Relaxed structures: SiSn

Films of SiSn with (010) faces were cut to different thicknesses. Hydrogen caps every broken bond. The in-plane lattice was held at the bulk's, and all atoms relaxed.

SiSn (Imm2), relaxed in r2SCAN (VASP):
{"group": "Imm2", "cell": {"a": 4.248, "b": 7.354, "c": 7.321}, "sites": [["Si", "4d", 0, 0.1612, 0.1789], ["Sn", "4d", 0, 0.1943, 0.821]]}

The (010) surface of SiSn (Imm2), 3.7 Å film, hydrogen-capped, relaxed in r2SCAN (VASP):
8
Lattice="7.3203 0 0 0 4.2482 0 0 0 17.3247" pbc="T T F"
H 5.573 0 6.467
H 1.72 0 6.702
Si 1.324 0 8.14
Sn 6.023 0 8.13
Sn 2.363 2.124 9.195
Si 4.984 2.124 9.184
H 5.38 2.124 10.623
H 1.913 2.124 10.857

The (010) surface of SiSn (Imm2), 3.7 Å film, hydrogen-capped, relaxed in PBE (Quantum ESPRESSO):
8
Lattice="7.3905 0 0 0 4.2898 0 0 0 17.3247" pbc="T T F"
H 5.645 0 6.443
H 1.727 0 6.701
Sn 6.079 0 8.125
Si 1.33 0 8.152
Sn 2.384 2.145 9.2
Si 5.025 2.145 9.173
H 5.422 2.145 10.624
H 1.95 2.145 10.882

The (010) surface of SiSn (Imm2), 7.4 Å film, hydrogen-capped, relaxed in r2SCAN (VASP):
12
Lattice="7.3203 0 0 0 4.2482 0 0 0 21.0362" pbc="T T F"
H 1.636 0 6.599
H 5.494 0 6.616
Si 1.345 0 8.064
Sn 6.058 0 8.248
Sn 2.399 2.124 9.1
Si 5.03 2.124 9.333
Si 5.03 2.124 11.704
Sn 2.399 2.124 11.936
Sn 6.058 0 12.789
Si 1.345 0 12.972
H 1.636 0 14.437
H 5.494 0 14.42

The (010) surface of SiSn (Imm2), 7.4 Å film, hydrogen-capped, relaxed in PBE (Quantum ESPRESSO):
12
Lattice="7.3905 0 0 0 4.2898 0 0 0 21.0362" pbc="T T F"
H 1.643 0 6.572
H 5.555 0 6.587
Si 1.355 0 8.051
Sn 6.117 0 8.236
Sn 2.426 2.145 9.088
Si 5.077 2.145 9.325
Si 5.077 2.145 11.711
Sn 2.426 2.145 11.949
Sn 6.117 0 12.8
Si 1.355 0 12.985
H 5.555 0 14.449
H 1.643 0 14.464

The (010) surface of SiSn (Imm2), 11.1 Å film, hydrogen-capped, relaxed in r2SCAN (VASP):
16
Lattice="7.3203 0 0 0 4.2482 0 0 0 24.7478" pbc="T T F"
H 5.488 0 6.562
H 1.638 0 6.689
Si 1.285 0 8.141
Sn 5.996 0 8.211
Sn 2.336 2.124 9.185
Si 4.971 2.124 9.296
Si 5.089 2.124 11.662
Sn 2.477 2.124 12.027
Sn 6.137 0 12.72
Si 1.429 0 13.086
Si 1.311 0 15.452
Sn 5.996 0 15.563
Sn 2.335 2.124 16.536
Si 4.946 2.124 16.607
H 5.298 2.124 18.059
H 1.828 2.124 18.186

The (010) surface of SiSn (Imm2), 11.1 Å film, hydrogen-capped, relaxed in PBE (Quantum ESPRESSO):
16
Lattice="7.3905 0 0 0 4.2898 0 0 0 24.7478" pbc="T T F"
H 5.549 0 6.52
H 1.645 0 6.644
Si 1.296 0 8.111
Sn 6.056 0 8.186
Sn 2.364 2.145 9.153
Si 5.02 2.145 9.274
Si 5.134 2.145 11.655
Sn 2.499 2.145 12.024
Sn 6.194 0 12.724
Si 1.438 0 13.093
Si 1.325 0 15.473
Sn 6.059 0 15.595
Sn 2.361 2.145 16.562
Si 4.991 2.145 16.637
H 5.34 2.145 18.104
H 1.854 2.145 18.228
